Relaxed structures: Si7C

Biaxial strain was applied to Si7C in the (010) plane. Positive strain is tensile. Indices refer to the conventional cell of the ordered crystal (Amm2). On the cubic axes of the simpler crystal in which C and Si aren't told apart, (010) is of the type {110}. The atoms and the rest of the lattice relaxed, so that the only stress is the imposed one.

Si7C (Amm2), relaxed in PBEsol:
{"group": "Amm2", "cell": {"a": 3.629, "b": 7.358, "c": 10.352}, "sites": [["C", "2b", 0.5, 0, 0.2492], ["Si", "2a", 0, 0, 0.3531], ["Si", "2a", 0, 0, 0.8751], ["Si", "2b", 0.5, 0, 0.7442], ["Si", "4d", 0, 0.2491, 0.5008], ["Si", "4e", 0.5, 0.2198, 0.1385]]}

Si7C (Amm2), -1% biaxial strain in the (010) plane, relaxed in PBEsol:
{"group": "Amm2", "cell": {"a": 3.592, "b": 7.403, "c": 10.248}, "sites": [["C", "2b", 0.5, 0, 0.2496], ["Si", "2a", 0, 0, 0.3531], ["Si", "2a", 0, 0, 0.876], ["Si", "2b", 0.5, 0, 0.7427], ["Si", "4d", 0, 0.2486, 0.5], ["Si", "4e", 0.5, 0.2195, 0.1393]]}

Si7C (Amm2), -1% biaxial strain in the (010) plane, relaxed in r2SCAN:
{"group": "Amm2", "cell": {"a": 3.611, "b": 7.398, "c": 10.297}, "sites": [["C", "2b", 0.5, 0, 0.249], ["Si", "2a", 0, 0, 0.355], ["Si", "2a", 0, 0, 0.8749], ["Si", "2b", 0.5, 0, 0.7441], ["Si", "4d", 0, 0.2494, 0.0003], ["Si", "4e", 0.5, 0.2207, 0.1382]]}

Si7C (Amm2), -2% biaxial strain in the (010) plane, relaxed in PBEsol:
{"group": "Amm2", "cell": {"a": 3.556, "b": 7.459, "c": 10.144}, "sites": [["C", "2b", 0.5, 0, 0.2507], ["Si", "2a", 0, 0, 0.3543], ["Si", "2a", 0, 0, 0.8758], ["Si", "2b", 0.5, 0, 0.7398], ["Si", "4d", 0, 0.2492, 0.4993], ["Si", "4e", 0.5, 0.2183, 0.1404]]}

Si7C (Amm2), -2% biaxial strain in the (010) plane, relaxed in r2SCAN:
{"group": "Amm2", "cell": {"a": 3.574, "b": 7.441, "c": 10.193}, "sites": [["C", "2b", 0.5, 0, 0.2497], ["Si", "2a", 0, 0, 0.3552], ["Si", "2a", 0, 0, 0.8753], ["Si", "2b", 0.5, 0, 0.7423], ["Si", "4d", 0, 0.2495, 0.9997], ["Si", "4e", 0.5, 0.2201, 0.1391]]}

Si7C (Amm2), -3% biaxial strain in the (010) plane, relaxed in PBEsol:
{"group": "Amm2", "cell": {"a": 3.52, "b": 7.523, "c": 10.041}, "sites": [["C", "2b", 0.5, 0, 0.2515], ["Si", "2a", 0, 0, 0.3554], ["Si", "2a", 0, 0, 0.876], ["Si", "2b", 0.5, 0, 0.7368], ["Si", "4d", 0, 0.2496, 0.4984], ["Si", "4e", 0.5, 0.2173, 0.1417]]}

Si7C (Amm2), -3% biaxial strain in the (010) plane, relaxed in r2SCAN:
{"group": "Amm2", "cell": {"a": 3.538, "b": 7.492, "c": 10.089}, "sites": [["C", "2b", 0.5, 0, 0.2504], ["Si", "2a", 0, 0, 0.3557], ["Si", "2a", 0, 0, 0.8757], ["Si", "2b", 0.5, 0, 0.7401], ["Si", "4d", 0, 0.2494, 0.9989], ["Si", "4e", 0.5, 0.2194, 0.1401]]}

Si7C (Amm2), -3% biaxial strain in the (010) plane, other dimensions held, relaxed in PBEsol:
{"group": "Amm2", "cell": {"a": 3.52, "b": 7.358, "c": 10.041}, "sites": [["C", "2b", 0.5, 0, 0.2518], ["Si", "2a", 0, 0, 0.354], ["Si", "2a", 0, 0, 0.8756], ["Si", "2b", 0.5, 0, 0.7384], ["Si", "4d", 0, 0.2481, 0.4994], ["Si", "4e", 0.5, 0.2173, 0.1407]]}

Si7C (Amm2), -3% biaxial strain in the (010) plane, other dimensions held, relaxed in r2SCAN:
{"group": "Amm2", "cell": {"a": 3.538, "b": 7.362, "c": 10.089}, "sites": [["C", "2b", 0.5, 0, 0.2506], ["Si", "2a", 0, 0, 0.3549], ["Si", "2a", 0, 0, 0.8752], ["Si", "2b", 0.5, 0, 0.7411], ["Si", "4d", 0, 0.2496, 0.4996], ["Si", "4e", 0.5, 0.2193, 0.1395]]}
